Computed properties of PdTeO4 (C2/c)

This crystal was derived from PdSO4 (C2/c) by replacing S by Te.

PBEsol: plane-wave DFT (our DFT code), gave the structure
HSE06: hybrid DFT (VASP), at the PBEsol geometry
r2SCAN: meta-GGA DFT (our DFT code), relaxed for itself

Computing times, on virtual CPUs of a shared AMD EPYC server
Method | k-points | One run
PBEsol (our DFT code) | 5×5×3 | 21 s on 1 CPU
r2SCAN (our DFT code) | 5×5×3 | 22 s on 1 CPU
MGGAC (VASP) | 5×5×3 | not given
HSE06 (VASP) | 3×3×2 | not given
DSH (our DFT code) | 3×3×2 | 67 s on 1 CPU
One run is the wall time to compute the 12-atom cell from scratch, at fixed geometry with those k-points, plus any analysis of its bands, orbitals and charges, which differs between methods. One run of DSH (our DFT code) leaves out the run for its permittivity.

The cell's proportions changed by 41% as it relaxed. Spin-orbit coupling is left out of the properties listed below, though the crystal holds Te.

The crystal is monoclinic (C2/c). Its primitive cell in POSCAR format:
PdTeO4
1.0
4.2209 -3.5391 0.3734
4.2209 3.5391 0.3734
-0.8782 0 6.4443
O Te Pd
8 2 2
Direct
0.8399 0.2062 0.0365
0.1601 0.7938 0.9635
0.7938 0.1601 0.4635
0.2062 0.8399 0.5365
0.144 0.291 0.7675
0.856 0.709 0.2325
0.709 0.856 0.7325
0.291 0.144 0.2675
0.0151 0.9849 0.25
0.9849 0.0151 0.75
0 0.5 0
0.5 0 0.5

Te has 6 O at 1.89 to 2.21 Å; Pd has 4 O at 1.97 to 2.01 Å.

At 0 K, PBEsol finds no imaginary vibration at the zone centre.

Property | PBEsol | HSE06 | r2SCAN
Band gap (eV) | 0.94 | 2.17 | 1.31
Formation energy (eV/atom) | −0.648 | n/a | −0.653
Volume per atom (Å³) | 16.24 | n/a | 16.35
Bulk modulus (GPa) | 33 | n/a | n/a
Shear modulus (GPa) | 20 | n/a | n/a

In PBEsol the gap is indirect; the valence edge is mainly Pd d and O p; the conduction edge is mainly O p and Pd d. The hybrid DSH in our DFT code disagrees on the band gap, giving 3.15 eV. The machine-learned potential PET-MAD-S 1.6 has no result, as it relaxes the parent to another structure.